Computed properties of BaAlBTiO6 (R3)

This crystal was built from BaB2TiO6 (R-3) by replacing 50% of the B by Al in an ordered pattern.

How was it computed?
PBE: plane-wave DFT (VASP), gave the structure
MACE-MPA-0: machine-learned potential, relaxed for itself
r2SCAN: meta-GGA DFT (VASP), at the PBE geometry

Computing times, on virtual CPUs of a shared server
Method | k-points | One run
PBE (VASP) | 6×6×6 | 3.1 min on 1 CPU
r2SCAN (VASP) | 6×6×6 | 3.2 min on 4 CPUs
MACE-MPA-0 | n/a | under 1 s on 1 CPU
One run is the wall time to compute the 10-atom cell from scratch, at fixed geometry with those k-points, plus any analysis of its bands, orbitals and charges, which differs between methods.

An atom moved by 1.0 Å as the cell relaxed, so its bonds may not be those that it was built with.

Where are the atoms?
{"space_group": "R3 (No. 146, hexagonal axes)", "abc_angstrom": [5.048, 5.048, 18.369], "angles": [90, 90, 120], "sites": [["Al", "3a", 0, 0, 0.8234], ["B", "3a", 0, 0, 0.2181], ["O", "9b", 0.403, 0.0049, 0.1015], ["O", "9b", 0.2942, 0.2637, 0.2192], ["Ti", "3a", 0, 0, 0.4833], ["Ba", "3a", 0, 0, 0.0131]]}

Ba has 6 O at 2.59 to 2.91 Å; Ti has 3 O at 1.80 Å; Al has 6 O at 1.83 to 2.08 Å.

What is known of its stability?
At 0 K, PBE finds no imaginary vibration at the zone centre, though MACE-MPA-0 finds it unstable against strain.

What does the calculation predict?
Band gap (eV): PBE gives 3.77, r2SCAN gives 4.19
Formation energy (eV/atom): PBE gives −2.850, MACE-MPA-0 gives −2.965
Volume per atom (Å³): PBE gives 13.51, MACE-MPA-0 gives 13.49
Mean static permittivity: PBE gives 13.2
Bulk modulus (GPa): PBE gives 89
Harmonic-mean electron mass (m_e): PBE gives 2.056

In PBE the gap is nearly direct; the valence edge is mainly O p; the conduction edge is mainly Ti d.